Relaxed structures: W2MoS6

One point defect at a time was put into a sheet of W2MoS6: W-on-S antisite (next to 3 W); W vacancy (site 1 of 2); Mo-on-W antisite (site 1 of 2). The perfect cell has 27 atoms. Its lattice was held, and the atoms relaxed.

A sheet of W2MoS6, relaxed in LDA (GPAW):
27
Lattice="1.7691 -9.1927 0 7.0769 6.1285 0 0 0 16.1421" pbc="T T F"
S 2.359 -7.49 6.514
S 4.715 -5.448 6.516
S 1.769 -4.426 6.514
S 7.072 -3.406 6.516
S 4.125 -2.384 6.516
S 1.18 -1.362 6.514
S 6.482 -0.341 6.516
S 3.535 0.68 6.516
S 5.892 2.723 6.516
W 2.952 -5.787 8.072
Mo 5.3 -3.747 8.072
W 2.363 -2.723 8.072
W 7.663 -1.703 8.072
Mo 4.71 -0.682 8.072
W 1.773 0.341 8.072
W 7.073 1.361 8.072
Mo 4.121 2.382 8.072
W 6.484 4.425 8.072
S 2.359 -7.49 9.629
S 4.715 -5.448 9.627
S 1.769 -4.426 9.629
S 7.072 -3.406 9.627
S 4.125 -2.384 9.627
S 1.18 -1.362 9.629
S 6.482 -0.341 9.627
S 3.535 0.68 9.627
S 5.892 2.723 9.627

A neutral W-on-S antisite (next to 3 W) in a sheet of W2MoS6, 27-atom cell, spin-polarized, relaxed in LDA (GPAW):
27
Lattice="1.7691 -9.1927 0 7.0769 6.1285 0 0 0 16.1421" pbc="T T F"
W 2.944 -7.378 6.292
S 4.609 -5.532 6.484
S 1.734 -4.477 6.548
S 7.11 -3.373 6.482
S 4.077 -2.393 6.501
S 1.128 -1.328 6.548
S 6.529 -0.358 6.482
S 3.406 0.719 6.484
S 5.854 2.715 6.518
Mo 5.288 -3.744 8.033
W 7.758 -1.685 8.022
Mo 4.7 -0.689 8.033
W 2.312 -2.733 8.084
W 7.032 1.348 8.07
Mo 4.083 2.375 8.073
W 6.44 4.422 8.07
W 2.936 -5.744 8.206
W 1.774 0.295 8.206
S 7.054 -3.359 9.581
S 4.119 -2.385 9.591
S 6.483 -0.391 9.581
S 5.849 2.715 9.623
S 2.351 -7.492 9.712
S 4.761 -5.412 9.658
S 1.672 -4.39 9.695
S 1.102 -1.431 9.695
S 3.592 0.664 9.658

A neutral W vacancy (site 1 of 2) in a sheet of W2MoS6, 27-atom cell, spin-polarized, relaxed in LDA (GPAW):
26
Lattice="1.7691 -9.1927 0 7.0769 6.1285 0 0 0 16.1421" pbc="T T F"
S 2.332 -7.463 6.529
S 4.737 -5.444 6.51
S 1.83 -4.414 6.53
S 7.063 -3.407 6.517
S 4.147 -2.38 6.51
S 1.164 -1.397 6.529
S 3.513 0.676 6.51
S 6.478 -0.308 6.554
S 5.901 2.69 6.554
W 2.977 -5.754 8.072
Mo 5.308 -3.745 8.072
W 2.397 -2.745 8.072
W 7.607 -1.676 8.072
Mo 4.7 -0.666 8.072
W 1.747 0.336 8.072
Mo 4.117 2.363 8.072
W 6.441 4.38 8.072
S 2.332 -7.463 9.614
S 4.737 -5.444 9.633
S 1.83 -4.414 9.613
S 7.063 -3.407 9.626
S 4.147 -2.38 9.633
S 1.164 -1.397 9.614
S 6.478 -0.308 9.589
S 3.513 0.676 9.633
S 5.901 2.69 9.589

A neutral Mo-on-W antisite (site 1 of 2) in a sheet of W2MoS6, 27-atom cell, relaxed in LDA (GPAW):
27
Lattice="1.7691 -9.1927 0 7.0769 6.1285 0 0 0 16.1421" pbc="T T F"
S 2.358 -7.489 6.515
S 4.715 -5.447 6.516
S 1.769 -4.426 6.516
S 7.071 -3.406 6.517
S 4.126 -2.384 6.516
S 1.179 -1.364 6.515
S 6.482 -0.341 6.518
S 3.537 0.681 6.517
S 5.893 2.723 6.518
W 2.951 -5.784 8.072
Mo 5.3 -3.747 8.072
W 2.363 -2.726 8.072
W 7.66 -1.701 8.072
Mo 4.714 -0.683 8.072
W 1.773 0.341 8.072
Mo 7.073 1.361 8.072
Mo 4.124 2.383 8.072
W 6.481 4.423 8.072
S 2.358 -7.489 9.628
S 4.715 -5.447 9.627
S 1.769 -4.426 9.627
S 7.071 -3.406 9.627
S 4.126 -2.384 9.627
S 1.179 -1.364 9.628
S 6.482 -0.341 9.625
S 3.537 0.681 9.626
S 5.893 2.723 9.625
